Monoclinic Tb2VFeO6 from first principles

The starting structure is Materials Project mp-1217726.

Method
VASP relaxed the atoms and the lattice in PBE+U, with PBE PAW potentials (O, V_pv, Fe_pv, Tb_3), a 520 eV cutoff, Gaussian smearing of 0.05 eV, U = 3.25 eV on V d, U = 5.3 eV on Fe d and 5×4×3 k-points along the computed cell's own vectors. r2SCAN was run once at that geometry, with no U, from the same starting spins. The spins are collinear and spin–orbit coupling is left out, so no moment has an orbital part. An atom's moment is the part within a sphere round it, so the atoms' moments needn't add up to the cell's. In a test, such moments on V to Ni lay typically 0.2 to 0.4 μB from measured ordered moments. In a test, a search of spin orders like the one below ended with antiparallel spins for three in four known antiferromagnets, and with parallel ones for seven in eight ferromagnets.

Computing times, on virtual CPUs of a shared Intel Xeon server
Method | k-points | Work | Runs | Total CPU time
PBE+U (VASP) | 5×4×3 | 1 cell of 20 atoms, relaxed | 14 | 17 h
r2SCAN (VASP) | 5×4×3 | 1 cell of 20 atoms, fixed geometry | 1 | 2.2 h
A total includes any relaxation, mostly from another method's geometry, and further runs for band edges, spin states, other properties or references, whose cells and meshes can differ.

The 4f electrons of Tb are frozen in the core, as in Tb³⁺, so no computed moment includes theirs. By Hund's rules the free ion has 9 μB, from spin and orbit together, and a crystal's field can lower that. The PBE+U formation energy is against the pure elements, each relaxed by the same method but with no U on V or Fe. It includes the fitted corrections of Wang et al. (2021) that the Materials Project uses: −0.687 eV for each O, −1.700 eV for each V and −2.256 eV for each Fe. In a test on known compounds, such values lay typically 0.05 eV per atom from measured enthalpies, and over 0.18 in one case of ten. It doesn't show whether the crystal is stable against other compounds.

Results
Property | Method and value
Net spin moment of the 20-atom cell, without the 4f electrons of Tb | PBE+U gives 6.00 μB, r2SCAN gives 6.00 μB
Formation energy | PBE+U gives −3.088 eV/atom
Volume | PBE+U gives 11.69 Å³ per atom

In PBE+U the state given has antiparallel spins that don't cancel, and a gap at the computed k-points. Its spins started with sizes of 3 μB on V and 5 μB on Fe. The crystal was first relaxed from a start with parallel spins, and two other patterns of signs were then tried at that geometry. The lower lay 33 meV per atom of Fe or V below the first state, so it was relaxed in its turn and is the one given. The first had parallel spins, with a net moment of 14.00 μB for this cell. An order that wasn't tried may lie lower. The relaxation kept the symmetry of the atoms and their starting spins. Any distortions of under 0.02 Å were then averaged out.

Structure
The crystal is monoclinic, P21/c (No. 14), with a = 5.345 Å, b = 5.674 Å, c = 9.367 Å, β = 124.6°. These and the sites are of the conventional cell, and the computed one has 20 atoms.

Element | Site | Position | Spin moment in PBE+U, without the 4f electrons of Tb (μB) | Spin moment in r2SCAN, without the 4f electrons of Tb (μB)
O | 4e | 0.1345, 0.4594, 0.2494 | 0.08 | 0.09
O | 4e | 0.2522, 0.8035, 0.0590 | 0.08 | 0.10
O | 4e | 0.3666, 0.3021, 0.0584 | 0.08 | 0.09
V | 2c | 0, 0, 1/2 | −1.76 | −1.59
Fe | 2b | 1/2, 0, 0 | 4.26 | 4.03
Tb | 4e | 0.2717, 0.0685, 0.2509 | 0.00 | 0.00